Relaxed structures: Be2Zn2STe3

Shear strain was applied to Be2Zn2STe3 between [11-20] and [0001]. The strain is the decrease of the right angle between them, in hundredths of a radian. Indices refer to the conventional cell of the ordered crystal (R3m). Only the atoms relaxed in the strained cells.

Be2Zn2STe3 (R3m), relaxed in LDA (our DFT code):
{"group": "R3m", "cell": {"a": 3.967, "c": 38.764}, "sites": [["Be", "3a", 0, 0, 0.1317], ["Be", "3a", 0, 0, 0.6225], ["S", "3a", 0, 0, 0.1848], ["Te", "3a", 0, 0, 0.4442], ["Te", "3a", 0, 0, 0.6842], ["Te", "3a", 0, 0, 0.9358], ["Zn", "3a", 0, 0, 0.3781], ["Zn", "3a", 0, 0, 0.8688]]}

Be2Zn2STe3 (R3m), relaxed in r2SCAN+D3(BJ) (our DFT code):
{"group": "R3m", "cell": {"a": 4.017, "c": 39.254}, "sites": [["Be", "3a", 0, 0, 0.1318], ["Be", "3a", 0, 0, 0.6225], ["S", "3a", 0, 0, 0.1847], ["Te", "3a", 0, 0, 0.4441], ["Te", "3a", 0, 0, 0.6842], ["Te", "3a", 0, 0, 0.9357], ["Zn", "3a", 0, 0, 0.378], ["Zn", "3a", 0, 0, 0.8688]]}

Be2Zn2STe3 (R3m), +1.12% shear strain between [11-20] and [0001], relaxed in HSE06 (our DFT code):
8
Lattice="-2.021 -0.0113 -3.5004 -2.021 -0.0113 3.5004 2.0947 13.1926 1.1668" pbc="T T T"
Zn -2.02 1.754 -1.167
Te -1.987 4.378 -1.167
Be 0.034 5.215 0
S 0.037 7.294 0
Te -2.017 0.669 1.167
Zn -1.983 7.985 1.167
Te -1.957 10.639 1.167
Be 0.064 11.438 2.334

Be2Zn2STe3 (R3m), +1.12% shear strain between [11-20] and [0001], relaxed in PBEsol (VASP):
8
Lattice="-2.0056 -0.0112 -3.4739 -2.0056 -0.0112 3.4739 2.0788 13.0774 1.158" pbc="T T T"
Zn -2.001 1.742 -1.157
Te -1.972 4.335 -1.158
Be 0.033 5.165 0
S 0.036 7.242 -0.001
Te -1.999 0.673 1.159
Zn -1.971 7.912 1.157
Te -1.942 10.539 1.158
Be 0.063 11.334 2.316

Be2Zn2STe3 (R3m), +1.12% shear strain between [11-20] and [0001], relaxed in r2SCAN (our DFT code):
8
Lattice="-2.0213 -0.0113 -3.501 -2.0213 -0.0113 3.501 2.095 13.1683 1.167" pbc="T T T"
Zn -2.019 1.749 -1.167
Te -1.988 4.36 -1.167
Be 0.034 5.205 0
S 0.037 7.289 0
Te -2.017 0.683 1.167
Zn -1.984 7.969 1.167
Te -1.957 10.61 1.167
Be 0.064 11.417 2.334

Be2Zn2STe3 (R3m), +1.12% shear strain between [11-20] and [0001], relaxed in LDA (our DFT code):
8
Lattice="-1.9834 -0.0111 -3.4354 -1.9834 -0.0111 3.4354 2.0558 12.9327 1.1451" pbc="T T T"
Zn -1.981 1.723 -1.145
Te -1.95 4.285 -1.145
Be 0.033 5.105 0
S 0.037 7.164 0
Te -1.978 0.668 1.145
Zn -1.947 7.826 1.145
Te -1.921 10.421 1.145
Be 0.062 11.209 2.29

Be2Zn2STe3 (R3m), +1.12% shear strain between [11-20] and [0001], relaxed in r2SCAN+D3(BJ) (our DFT code):
8
Lattice="-2.0085 -0.0112 -3.4788 -2.0085 -0.0112 3.4788 2.0818 13.0958 1.1596" pbc="T T T"
Zn -2.007 1.743 -1.16
Te -1.975 4.337 -1.16
Be 0.034 5.175 0
S 0.037 7.252 0
Te -2.005 0.677 1.16
Zn -1.972 7.925 1.16
Te -1.945 10.55 1.16
Be 0.064 11.352 2.319

Be2Zn2STe3 (R3m), +2.25% shear strain between [11-20] and [0001], relaxed in HSE06 (our DFT code):
8
Lattice="-2.021 -0.0228 -3.5004 -2.021 -0.0228 3.5004 2.1691 13.204 1.1668" pbc="T T T"
Zn -2.018 1.743 -1.166
Te -1.954 4.367 -1.167
Be 0.068 5.215 0
S 0.075 7.294 0
Te -2.013 0.658 1.167
Zn -1.945 7.974 1.167
Te -1.892 10.628 1.167
Be 0.129 11.438 2.334

Be2Zn2STe3 (R3m), +2.25% shear strain between [11-20] and [0001], relaxed in PBEsol (VASP):
8
Lattice="-2.0056 -0.0226 -3.4739 -2.0056 -0.0226 3.4739 2.1526 13.0887 1.158" pbc="T T T"
Zn -1.999 1.731 -1.157
Te -1.938 4.324 -1.158
Be 0.067 5.165 0
S 0.073 7.242 -0.001
Te -1.994 0.662 1.159
Zn -1.934 7.901 1.157
Te -1.878 10.527 1.158
Be 0.126 11.334 2.316

Be2Zn2STe3 (R3m), +2.25% shear strain between [11-20] and [0001], relaxed in r2SCAN (our DFT code):
8
Lattice="-2.0213 -0.0227 -3.501 -2.0213 -0.0227 3.501 2.1694 13.1797 1.167" pbc="T T T"
Zn -2.018 1.738 -1.167
Te -1.954 4.348 -1.167
Be 0.068 5.205 0
S 0.075 7.289 0
Te -2.013 0.672 1.167
Zn -1.945 7.958 1.167
Te -1.893 10.598 1.167
Be 0.129 11.417 2.334

Be2Zn2STe3 (R3m), +2.25% shear strain between [11-20] and [0001], relaxed in LDA (our DFT code):
8
Lattice="-1.9834 -0.0223 -3.4354 -1.9834 -0.0223 3.4354 2.1288 12.9439 1.1451" pbc="T T T"
Zn -1.979 1.712 -1.145
Te -1.917 4.274 -1.145
Be 0.066 5.105 0
S 0.074 7.164 0
Te -1.974 0.657 1.145
Zn -1.91 7.814 1.145
Te -1.858 10.409 1.145
Be 0.124 11.209 2.29

Be2Zn2STe3 (R3m), +2.25% shear strain between [11-20] and [0001], relaxed in r2SCAN+D3(BJ) (our DFT code):
8
Lattice="-2.0085 -0.0226 -3.4788 -2.0085 -0.0226 3.4788 2.1557 13.1072 1.1596" pbc="T T T"
Zn -2.006 1.732 -1.159
Te -1.94 4.326 -1.16
Be 0.068 5.175 0
S 0.075 7.252 0
Te -2.001 0.665 1.16
Zn -1.934 7.913 1.16
Te -1.88 10.539 1.159
Be 0.128 11.352 2.319

Be2Zn2STe3 (R3m), +3.38% shear strain between [11-20] and [0001], relaxed in HSE06 (our DFT code):
8
Lattice="-2.021 -0.0342 -3.5004 -2.021 -0.0342 3.5004 2.2435 13.2154 1.1668" pbc="T T T"
Zn -2.016 1.732 -1.166
Te -1.92 4.355 -1.167
Be 0.103 5.215 0
S 0.113 7.294 0
Te -2.009 0.646 1.167
Zn -1.907 7.962 1.167
Te -1.827 10.616 1.166
Be 0.193 11.438 2.333

Be2Zn2STe3 (R3m), +3.38% shear strain between [11-20] and [0001], relaxed in PBEsol (VASP):
8
Lattice="-2.0056 -0.0339 -3.4739 -2.0056 -0.0339 3.4739 2.2265 13.1 1.158" pbc="T T T"
Zn -1.999 1.72 -1.157
Te -1.904 4.313 -1.158
Be 0.101 5.165 0
S 0.112 7.242 -0.001
Te -1.991 0.65 1.159
Zn -1.895 7.89 1.157
Te -1.814 10.516 1.158
Be 0.189 11.334 2.316

Be2Zn2STe3 (R3m), +3.38% shear strain between [11-20] and [0001], relaxed in r2SCAN (our DFT code):
8
Lattice="-2.0213 -0.0341 -3.501 -2.0213 -0.0341 3.501 2.2439 13.1911 1.167" pbc="T T T"
Zn -2.016 1.727 -1.166
Te -1.921 4.337 -1.167
Be 0.102 5.205 0
S 0.113 7.289 -0.001
Te -2.008 0.661 1.167
Zn -1.907 7.946 1.167
Te -1.828 10.586 1.167
Be 0.193 11.417 2.334

Be2Zn2STe3 (R3m), +3.38% shear strain between [11-20] and [0001], relaxed in LDA (our DFT code):
8
Lattice="-1.9834 -0.0335 -3.4354 -1.9834 -0.0335 3.4354 2.2018 12.9551 1.1451" pbc="T T T"
Zn -1.977 1.701 -1.144
Te -1.883 4.263 -1.146
Be 0.099 5.105 0
S 0.112 7.164 0
Te -1.968 0.646 1.146
Zn -1.873 7.803 1.145
Te -1.795 10.398 1.145
Be 0.187 11.209 2.29

Be2Zn2STe3 (R3m), +3.38% shear strain between [11-20] and [0001], relaxed in r2SCAN+D3(BJ) (our DFT code):
8
Lattice="-2.0085 -0.0339 -3.4788 -2.0085 -0.0339 3.4788 2.2296 13.1185 1.1596" pbc="T T T"
Zn -2.005 1.721 -1.159
Te -1.906 4.314 -1.16
Be 0.103 5.175 0
S 0.112 7.252 -0.001
Te -1.996 0.654 1.16
Zn -1.897 7.902 1.16
Te -1.816 10.527 1.159
Be 0.192 11.352 2.319
